Relaxed structures: CuAlTe2

In CuAlTe2, one Cu atom in 8 was replaced by Cr, Mo or Ru. All runs used one cell of 32 atoms, in which the atoms and the lattice relaxed.

Cr substituting for Cu in CuAlTe2 (I-42d), 1 in 8, spin-polarized, relaxed in r2SCAN (VASP):
{"group": "I-4", "cell": {"a": 8.592, "c": 24.068}, "sites": [["Al", "4e", 0, 0, 0.2517], ["Al", "4f", 0, 0.5, 0.0001], ["Al", "8g", 0.2472, 0.2476, 0.8742], ["Cr", "2b", 0, 0, 0.5], ["Cu", "2a", 0, 0, 0], ["Cu", "2c", 0, 0.5, 0.25], ["Cu", "2d", 0, 0.5, 0.75], ["Cu", "8g", 0.245, 0.7511, 0.8735], ["Te", "8g", 0.0029, 0.2553, 0.6871], ["Te", "8g", 0.0038, 0.7541, 0.9378], ["Te", "8g", 0.004, 0.2515, 0.189], ["Te", "8g", 0.0048, 0.7438, 0.4337]]}

Cr substituting for Cu in CuAlTe2 (I-42d), 1 in 8, spin-polarized, relaxed in PBEsol (VASP):
{"group": "I-4", "cell": {"a": 8.528, "c": 23.962}, "sites": [["Al", "4e", 0, 0, 0.2517], ["Al", "4f", 0, 0.5, 0.5], ["Al", "8g", 0.2476, 0.2481, 0.8743], ["Cr", "2b", 0, 0, 0.5], ["Cu", "2a", 0, 0, 0], ["Cu", "2c", 0, 0.5, 0.25], ["Cu", "2d", 0, 0.5, 0.75], ["Cu", "8g", 0.2445, 0.7516, 0.8735], ["Te", "8g", 0.0054, 0.2575, 0.6871], ["Te", "8g", 0.0056, 0.7563, 0.9378], ["Te", "8g", 0.0058, 0.2538, 0.1889], ["Te", "8g", 0.0076, 0.7469, 0.434]]}

Mo substituting for Cu in CuAlTe2 (I-42d), 1 in 8, spin-polarized, relaxed in r2SCAN (VASP) (doubtful: a missing or small moment may come from starting with too little spin, or none):
{"group": "I-4", "cell": {"a": 8.589, "c": 24.052}, "sites": [["Al", "4e", 0, 0, 0.2511], ["Al", "4f", 0, 0.5, 0.5006], ["Al", "8g", 0.248, 0.7516, 0.126], ["Cu", "2a", 0, 0, 0], ["Cu", "2c", 0, 0.5, 0.25], ["Cu", "2d", 0, 0.5, 0.75], ["Cu", "8g", 0.245, 0.7499, 0.8741], ["Mo", "2b", 0, 0, 0.5], ["Te", "8g", 0.0024, 0.7547, 0.9376], ["Te", "8g", 0.0033, 0.2549, 0.6874], ["Te", "8g", 0.0056, 0.2527, 0.1885], ["Te", "8g", 0.0066, 0.7505, 0.4355]]}

Mo substituting for Cu in CuAlTe2 (I-42d), 1 in 8, spin-polarized, relaxed in PBEsol (VASP) (doubtful: a missing or small moment may come from starting with too little spin, or none):
{"group": "I-4", "cell": {"a": 8.522, "c": 23.985}, "sites": [["Al", "4e", 0, 0, 0.2508], ["Al", "4f", 0, 0.5, 0.5009], ["Al", "8g", 0.2484, 0.7507, 0.1259], ["Cu", "2a", 0, 0, 0], ["Cu", "2c", 0, 0.5, 0.25], ["Cu", "2d", 0, 0.5, 0.75], ["Cu", "8g", 0.2437, 0.7495, 0.8739], ["Mo", "2b", 0, 0, 0.5], ["Te", "8g", 0.004, 0.7571, 0.9376], ["Te", "8g", 0.0056, 0.2571, 0.6876], ["Te", "8g", 0.0079, 0.2554, 0.1884], ["Te", "8g", 0.0106, 0.7545, 0.4357]]}

Ru substituting for Cu in CuAlTe2 (I-42d), 1 in 8, spin-polarized, relaxed in r2SCAN (VASP):
{"group": "I-4", "cell": {"a": 8.57, "c": 24.049}, "sites": [["Al", "4e", 0, 0, 0.251], ["Al", "4f", 0, 0.5, 0.5001], ["Al", "8g", 0.2486, 0.2486, 0.8744], ["Cu", "2a", 0, 0, 0], ["Cu", "2c", 0, 0.5, 0.25], ["Cu", "2d", 0, 0.5, 0.75], ["Cu", "8g", 0.2469, 0.7505, 0.8742], ["Ru", "2b", 0, 0, 0.5], ["Te", "8g", 0.0035, 0.2548, 0.6873], ["Te", "8g", 0.0036, 0.7542, 0.9376], ["Te", "8g", 0.0044, 0.2527, 0.1883], ["Te", "8g", 0.0053, 0.7491, 0.4354]]}

Ru substituting for Cu in CuAlTe2 (I-42d), 1 in 8, spin-polarized, relaxed in PBEsol (VASP):
{"group": "I-4", "cell": {"a": 8.503, "c": 23.939}, "sites": [["Al", "4e", 0, 0, 0.2505], ["Al", "4f", 0, 0.5, 0.5001], ["Al", "8g", 0.2495, 0.7502, 0.1252], ["Cu", "2a", 0, 0, 0], ["Cu", "2c", 0, 0.5, 0.25], ["Cu", "2d", 0, 0.5, 0.75], ["Cu", "8g", 0.2467, 0.7504, 0.8741], ["Ru", "2b", 0, 0, 0.5], ["Te", "8g", 0.0053, 0.7563, 0.9376], ["Te", "8g", 0.0057, 0.2567, 0.6875], ["Te", "8g", 0.0062, 0.2556, 0.188], ["Te", "8g", 0.009, 0.7543, 0.4361]]}
